Relaxed structures: Nb2CN

Films of Nb2CN with (110) faces were cut to different thicknesses. Each has the bulk's composition, and bare surfaces. Indices refer to the conventional cell of the ordered crystal (Cmc21). On the hexagonal axes of the simpler crystal in which C and N aren't told apart, (110) is of the type {11-22}. The in-plane lattice was held at the bulk's, and all atoms relaxed.

The (110) surface of Nb2CN (Cmc21), 4.1 Å film, relaxed in r2SCAN:
8
Lattice="4.147 0 0 0 5.2062 0 0 0 16.0946" pbc="T T F"
Nb 2.446 3.555 6.617
N 0.322 4.197 6.56
Nb 3.856 0.845 7.525
C 1.785 1.815 7.64
C 2.549 4.418 8.454
Nb 0.478 3.448 8.569
Nb 1.888 0.952 9.478
N 4.012 1.594 9.534

The (110) surface of Nb2CN (Cmc21), 4.1 Å film, relaxed in PBEsol:
8
Lattice="4.1211 0 0 0 5.1649 0 0 0 16.0946" pbc="T T F"
Nb 2.411 3.52 6.61
N 0.327 4.147 6.582
Nb 3.833 0.853 7.503
C 1.774 1.81 7.654
C 2.533 4.392 8.44
Nb 0.474 3.436 8.592
Nb 1.896 0.937 9.485
N 3.98 1.565 9.513

The (110) surface of Nb2CN (Cmc21), 8.2 Å film, relaxed in r2SCAN:
16
Lattice="4.147 0 0 0 5.2062 0 0 0 20.2119" pbc="T T F"
N 0.346 4.264 6.544
Nb 2.478 3.561 6.629
Nb 3.848 0.865 7.515
C 1.767 1.792 7.496
C 2.678 4.338 8.533
Nb 0.597 3.451 8.572
Nb 1.767 0.863 9.551
N 3.822 1.692 9.567
N 0.699 4.295 10.645
Nb 2.754 3.466 10.661
Nb 3.924 0.848 11.64
C 1.843 1.734 11.679
Nb 0.673 3.468 12.697
C 2.754 4.395 12.716
Nb 2.042 0.958 13.583
N 0.028 1.661 13.668

The (110) surface of Nb2CN (Cmc21), 8.2 Å film, relaxed in PBEsol:
16
Lattice="4.1211 0 0 0 5.1649 0 0 0 20.2119" pbc="T T F"
Nb 2.461 3.533 6.633
N 0.356 4.226 6.571
Nb 3.801 0.858 7.52
C 1.753 1.779 7.533
C 2.66 4.306 8.544
Nb 0.591 3.424 8.577
Nb 1.75 0.855 9.557
N 3.796 1.678 9.57
N 0.696 4.261 10.642
Nb 2.743 3.438 10.655
Nb 3.901 0.842 11.635
C 1.832 1.724 11.668
Nb 0.691 3.44 12.692
C 2.74 4.362 12.679
Nb 2.031 0.95 13.579
N 0.015 1.644 13.641

The (110) surface of Nb2CN (Cmc21), 12.4 Å film, relaxed in r2SCAN:
24
Lattice="4.147 0 0 0 5.2062 0 0 0 24.3293" pbc="T T F"
N 0.345 4.27 6.532
Nb 2.467 3.567 6.615
Nb 3.839 0.878 7.501
C 1.76 1.8 7.488
C 2.679 4.351 8.508
Nb 0.593 3.465 8.555
Nb 1.751 0.861 9.554
N 3.807 1.686 9.557
Nb 2.783 3.462 10.632
N 0.714 4.321 10.612
C 1.822 1.727 11.635
Nb 3.891 0.852 11.65
Nb 0.817 3.455 12.679
C 2.885 4.33 12.695
Nb 1.924 0.858 13.698
N 3.994 1.718 13.718
Nb 2.956 3.464 14.775
N 0.901 4.289 14.772
Nb 4.114 0.862 15.775
C 2.028 1.748 15.822
Nb 0.868 3.481 16.829
C 2.948 4.403 16.841
Nb 2.241 0.963 17.715
N 0.216 1.667 17.797

The (110) surface of Nb2CN (Cmc21), 12.4 Å film, relaxed in PBEsol:
24
Lattice="4.1211 0 0 0 5.1649 0 0 0 24.3293" pbc="T T F"
Nb 2.458 3.537 6.634
N 0.361 4.229 6.573
Nb 3.808 0.867 7.521
C 1.756 1.785 7.531
C 2.669 4.319 8.533
Nb 0.597 3.439 8.578
Nb 1.741 0.857 9.572
N 3.785 1.673 9.575
Nb 2.773 3.436 10.637
N 0.713 4.289 10.623
C 1.811 1.713 11.639
Nb 3.867 0.846 11.653
Nb 0.811 3.429 12.677
C 2.867 4.296 12.69
Nb 1.905 0.853 13.692
N 3.965 1.707 13.706
Nb 2.937 3.439 14.758
N 0.893 4.256 14.755
Nb 4.081 0.856 15.751
C 2.009 1.736 15.797
Nb 0.87 3.449 16.808
C 2.922 4.367 16.798
Nb 2.22 0.954 17.695
N 0.196 1.646 17.756
